TiTaC (Cmmm)

This crystal was derived from TiMoN (Cmmm; itself made from Ti2N by substitution) by replacing Mo by Ta, then replacing N by C.

Method
We optimised the atoms and lattice with plane-wave PBE in VASP, keeping the symmetry. We then ran LAK (VASP) on the result. For comparison we relaxed it with the machine-learned potential PET-OMat-S.

Computing times, on virtual CPUs of a shared server
Method | k-points | One run
PBE (VASP) | 7×7×11 | 2.5 min on 1 CPU
LAK (VASP) | 7×7×11 | 2.7 min on 4 CPUs
PET-OMat-S | n/a | under 1 s on 1 CPU
One run is the wall time to compute the 6-atom cell from scratch, at fixed geometry with those k-points, plus any analysis of its bands, orbitals and charges, which differs between methods.

The density of states is a broadened average over interpolated bands, and can be 20% or more from the value at the Fermi level itself. The formation energy's elemental references include diamond-cubic C.

Structure
The crystal is orthorhombic, Cmmm (No. 65), with a = 7.135 Å, b = 7.281 Å, c = 3.151 Å. Its sites are C 2c (0, 1/2, 1/2), 2a (0, 0, 0); Ti 4g (0.299, 0, 0); Ta 4j (0, 0.206, 1/2).

Properties
Method | Formation energy (eV/atom) | Volume per atom (Å³) | Density of states within 0.4 eV of E_F (states/eV per atom)
PBE | −0.642 | 13.64 | 0.47
PET-OMat-S | −0.623 | 13.69 | n/a
LAK | n/a | n/a | 0.40

It has no band gap in PBE, and the states at the Fermi level are mainly Ti d and Ta d.

Stability
At 0 K, PET-OMat-S finds it unstable, with imaginary vibration at the zone centre (down to 347i cm⁻¹).